Relaxed structures: Au4In2Sb

One point defect at a time was put into Au4In2Sb: In-on-Sb antisite; Au vacancy (8-fold site); Au vacancy (10-fold site). The perfect cell has 28 atoms. Its lattice was held, and the atoms relaxed.

A neutral In-on-Sb antisite in Au4In2Sb (P21/m), 28-atom cell, relaxed in r2SCAN:
28
Lattice="-6.4923 5.5958 -0.0382 -6.4923 -5.5958 -0.0382 4.1183 0 8.4237" pbc="T T T"
Au -5.154 -4.17 0.472
Au -5.154 1.372 0.472
In -5.371 4.197 0.733
In -5.368 -1.399 0.767
Au -9.366 -0.007 1.54
Au -2.774 -2.78 1.576
Au -2.774 -0.018 1.576
Au -2.874 2.804 1.579
In -6.872 1.381 2.704
In -0.38 1.417 2.742
Au -7.293 -1.399 2.904
Au -0.728 -1.399 3.017
Sb -3.806 -4.157 3.827
Sb -3.806 1.359 3.827
In -5.04 -1.399 4.452
Sb -4.996 4.197 4.555
Au -8.097 1.401 5.369
Au -1.605 1.397 5.408
In -8.402 -1.399 5.618
In -1.97 -1.399 5.692
Au -6.062 -2.799 6.763
Au -6.062 0.001 6.763
Au 0.452 0.027 6.793
Au -6.04 2.771 6.755
In -3.543 -4.19 7.639
In -3.543 1.392 7.639
Au -3.725 4.197 7.828
Au -3.775 -1.399 7.855

A neutral In-on-Sb antisite in Au4In2Sb (P21/m), 28-atom cell, relaxed in PBEsol:
28
Lattice="-6.5469 5.5884 0.0323 -6.5469 -5.5884 0.0323 4.0638 0 8.027" pbc="T T T"
Au -5.212 -4.166 0.504
Au -5.212 1.371 0.504
In -5.403 -1.397 0.805
In -5.419 4.191 0.765
Au -2.862 -2.783 1.506
Au -2.862 -0.011 1.506
Au -2.955 2.797 1.527
Au -9.502 -0.003 1.559
In -0.455 1.413 2.633
In -7.002 1.381 2.666
Au -7.426 -1.397 2.81
Au -0.824 -1.397 2.851
Sb -3.898 -4.145 3.761
Sb -3.898 1.351 3.761
In -5.129 -1.397 4.29
Sb -5.075 4.191 4.344
Au -1.634 1.396 5.246
Au -8.18 1.398 5.278
In -8.496 -1.397 5.467
In -2.017 -1.397 5.464
Au 0.425 0.015 6.528
Au -6.135 -2.797 6.582
Au -6.135 0.003 6.582
Au -6.122 2.779 6.56
In -3.65 -4.187 7.335
In -3.65 1.392 7.335
Au -3.828 4.191 7.537
Au -3.863 -1.397 7.576

A neutral Au vacancy (8-fold site) in Au4In2Sb (P21/m), 28-atom cell, relaxed in r2SCAN:
27
Lattice="-6.4923 5.5958 -0.0382 -6.4923 -5.5958 -0.0382 4.1183 0 8.4237" pbc="T T T"
Au -5.223 -4.107 0.408
Au -5.223 1.309 0.408
In -5.243 4.197 0.608
In -5.277 -1.399 0.913
Au -9.259 -0.027 1.456
Au -2.766 2.825 1.495
Au -2.794 -2.8 1.618
Au -2.794 0.002 1.618
In -6.883 1.369 2.744
Au -0.624 -1.399 2.798
In -0.39 1.429 2.782
Au -7.254 -1.399 3.008
Sb -3.848 -4.169 3.792
Sb -3.848 1.371 3.792
Sb -4.983 4.197 4.447
Sb -5.04 -1.399 4.708
In -1.891 -1.399 5.398
Au -8.192 1.393 5.442
Au -1.7 1.405 5.48
In -8.495 -1.399 5.672
Au 0.441 0.005 6.712
Au -6.051 2.793 6.674
Au -6.038 -2.815 6.889
Au -6.038 0.017 6.889
In -3.625 -4.117 7.657
In -3.625 1.319 7.657
Au -3.756 4.197 7.923

A neutral Au vacancy (8-fold site) in Au4In2Sb (P21/m), 28-atom cell, relaxed in PBEsol:
27
Lattice="-6.5469 5.5884 0.0323 -6.5469 -5.5884 0.0323 4.0638 0 8.027" pbc="T T T"
Au -5.267 -4.128 0.466
Au -5.267 1.334 0.466
In -5.294 4.191 0.659
In -5.374 -1.397 0.872
Au -2.836 2.821 1.447
Au -2.884 -2.799 1.52
Au -9.383 -0.027 1.479
Au -2.884 0.005 1.52
Au -0.73 -1.397 2.635
In -7.005 1.38 2.739
In -0.459 1.415 2.707
Au -7.364 -1.397 2.894
Sb -3.905 -4.177 3.696
Sb -3.905 1.382 3.696
Sb -5.109 4.191 4.308
Sb -5.11 -1.397 4.499
In -1.957 -1.397 5.209
Au -1.727 1.394 5.331
Au -8.274 1.4 5.363
In -8.595 -1.397 5.481
Au 0.414 0.003 6.497
Au -6.133 2.791 6.529
Au -6.129 -2.8 6.656
Au -6.129 0.006 6.656
In -3.729 -4.103 7.375
In -3.729 1.308 7.375
Au -3.829 4.191 7.618

A neutral Au vacancy (10-fold site) in Au4In2Sb (P21/m), 28-atom cell, relaxed in r2SCAN:
27
Lattice="-6.4923 5.5958 -0.0382 -6.4923 -5.5958 -0.0382 4.1183 0 8.4237" pbc="T T T"
Au -5.108 1.393 0.348
Au -5.14 -4.183 0.481
In -5.354 -1.363 0.698
In -5.337 4.205 0.744
Au -2.782 -2.764 1.543
Au -9.254 -0.015 1.533
Au -2.797 -0.001 1.544
Au -2.814 2.814 1.578
In -6.822 1.362 2.655
In -0.365 1.351 2.771
Au -7.219 -1.441 2.947
Au -0.75 -1.432 2.994
Sb -3.75 -4.178 3.77
Sb -3.871 1.515 3.789
Sb -5.064 -1.449 4.62
Sb -5.116 4.102 4.664
Au -8.099 1.45 5.383
Au -1.639 1.474 5.4
In -8.442 -1.333 5.63
In -1.961 -1.305 5.674
Au -5.995 -3.033 6.705
Au -6.071 0.049 6.771
Au -6.182 2.934 6.867
In -3.535 1.365 7.594
In -3.576 -4.256 7.68
Au -3.796 -1.444 7.832
Au -3.761 4.17 7.81

A neutral Au vacancy (10-fold site) in Au4In2Sb (P21/m), 28-atom cell, relaxed in PBEsol:
27
Lattice="-6.5469 5.5884 0.0323 -6.5469 -5.5884 0.0323 4.0638 0 8.027" pbc="T T T"
Au -5.176 1.378 0.307
Au -5.213 -4.184 0.558
In -5.373 -1.361 0.744
In -5.413 4.182 0.779
Au -2.858 -2.767 1.496
Au -9.421 -0.018 1.53
Au -2.891 -0.004 1.483
Au -2.903 2.789 1.479
In -6.928 1.385 2.611
In -0.456 1.371 2.71
Au -7.367 -1.416 2.823
Au -0.82 -1.414 2.847
Sb -3.844 -4.196 3.707
Sb -3.91 1.5 3.713
Sb -5.136 -1.397 4.39
Sb -5.186 4.13 4.527
Au -8.174 1.434 5.278
Au -1.656 1.442 5.307
In -2.002 -1.337 5.449
In -8.526 -1.351 5.457
Au -6.046 -2.939 6.512
Au -6.166 0.007 6.599
Au -6.252 2.881 6.676
In -3.705 1.375 7.317
In -3.672 -4.253 7.377
Au -3.878 4.184 7.496
Au -3.849 -1.435 7.565
